Computed properties of Ta4Pt5Pd (P4/mmm)

Ta4Pt5Pd was derived from V4Pt5Pd (P4/mmm) by replacing V by Ta.

Method
Our DFT code relaxed the cell in r2SCAN, with our DFT code's soft PAW datasets, plane waves to 500 eV, Gaussian smearing of 0.1 eV. A copy was also relaxed with the hybrid HSE06 (our DFT code), PBEsol (our DFT code) and the machine-learned potential PET-MAD-S 1.6.

Computing times, on virtual CPUs of a shared AMD EPYC server
Method | k-points | One run
r2SCAN (our DFT code) | 12×12×2 | 90 s on 1 CPU
r2SCAN (VASP) | 12×12×2 | not given
PBEsol (our DFT code) | 12×12×2 | 46 s on 1 CPU
r2SCAN+SOC (our DFT code) | 12×12×2 | 1.9 min on 2 CPUs
MS1 (VASP) | 12×12×2 | not given
HSE06 (our DFT code) | 11×11×2 | 71 s on 8 CPUs
PET-MAD-S 1.6 | n/a | under 1 s on 1 CPU
One run is the wall time to compute the 10-atom cell from scratch, at fixed geometry with those k-points, plus any analysis of its bands, orbitals and charges, which differs between methods.

HSE06 tends to make a metal's bands too wide and its moments too large, so a GGA is often nearer to measurement. The density of states is a broadened average over interpolated bands, and can be 20% or more from the value at the Fermi level itself.

Structure
data_Ta4Pt5Pd
_symmetry_space_group_name_H-M 'P4/mmm'
_symmetry_Int_Tables_number 123
_cell_length_a 2.809
_cell_length_b 2.809
_cell_length_c 20.223
_cell_angle_alpha 90
_cell_angle_beta 90
_cell_angle_gamma 90
loop_
_atom_site_label
_atom_site_fract_x
_atom_site_fract_y
_atom_site_fract_z
Ta1 0 0 0.1961
Ta2 0 0 0.3987
Pd1 0 0 0
Pt1 0.5 0.5 0.5
Pt2 0.5 0.5 0.1006
Pt3 0.5 0.5 0.2972

Stability
At 0 K, PBEsol finds no imaginary vibration at the zone centre.

Properties
Property | Method and value
Formation energy (eV/atom) | r2SCAN gives −0.606, HSE06 gives −0.680, PBEsol gives −0.585, PET-MAD-S 1.6 gives −0.594
Volume per atom (Å³) | r2SCAN gives 15.96, HSE06 gives 15.88, PBEsol gives 15.69, PET-MAD-S 1.6 gives 15.95
Bulk modulus (GPa) | PBEsol gives 260, PET-MAD-S 1.6 gives 220
Density of states at E_F (states/eV per atom) | r2SCAN gives 0.64, HSE06 gives 0.47, PBEsol gives 0.67
Shear modulus (GPa) | PBEsol gives 115, PET-MAD-S 1.6 gives 99
Debye temperature from elasticity (K) | PBEsol gives 326, PET-MAD-S 1.6 gives 304

It has no band gap in r2SCAN, and the states at the Fermi level are mainly Ta d and Pt d. It has none in HSE06 either.